Computed properties of Pb2ZrSnS6 (Cm)

This crystal was built from Pb2ZrSnO6 (Cm; itself made from PbZrO3 by substitution) by replacing O by S.

How was it computed?
We optimised the atoms and lattice with plane-wave r2SCAN in VASP, keeping the symmetry. We then ran the hybrid HSE06@PBE (GPAW) on the result. For comparison we relaxed it with PBEsol (VASP).

Computing times, on virtual CPUs of a shared server
Method | k-points | One run
r2SCAN (VASP) | 4×4×5 | not given
PBEsol (VASP) | 4×4×5 | not given
mBJ (VASP) | 4×4×5 | not given
HSE06@PBE (GPAW) | 2×2×3 | 3 min on 4 CPUs
One run is the wall time to compute the 10-atom cell from scratch, at fixed geometry with those k-points, plus any analysis of its bands, orbitals and charges, which differs between methods.

The cell's proportions changed by 37% as it relaxed. The HSE06@PBE k-mesh misses a band edge, which was reached by a step of 0.18 eV along the r2SCAN bands. Spin-orbit coupling is left out of the properties listed below, though the crystal holds Pb. The formation energy's elemental references include the S8 molecule. In r2SCAN, the conduction edge lies off the points of symmetry and was only roughly located, which at times puts the electron mass 10% or more off.

Where are the atoms?
The crystal is monoclinic (Cm). Its primitive cell in extended XYZ format, in Å:
10
Lattice="1.2845 -7.4069 -0.1761 7.4179 -1.2194 -0.1761 -0.206 0.2042 5.2128" pbc="T T T"
S 1.839 -1.823 2.854
S 8.51 -8.435 -0.191
S 5.232 -1.917 2.441
S 5.936 -5.884 2.798
S 4.071 -4.035 -0.048
S 1.963 -5.215 2.441
Zr 4.313 -4.275 2.648
Sn 0.184 -0.183 3.081
Pb 4.105 -0.966 4.804
Pb 1.002 -4.096 4.804

What does the calculation predict?
Method | Band gap (eV) | Formation energy (eV/atom) | Volume per atom (Å³) | Harmonic-mean electron mass (m_e)
r2SCAN | 1.49 | −0.828 | 27.78 | 0.926
HSE06@PBE | 1.92 | n/a | n/a | n/a
PBEsol | 0.96 | −0.677 | 26.56 | 0.796

In r2SCAN the gap is indirect; the valence edge is mainly S p; the conduction edge is mainly S p and Sn s.

What is known of its stability?
At 0 K, the machine-learned potential MACE-MPA-0 finds no imaginary vibration in a supercell of 80 atoms.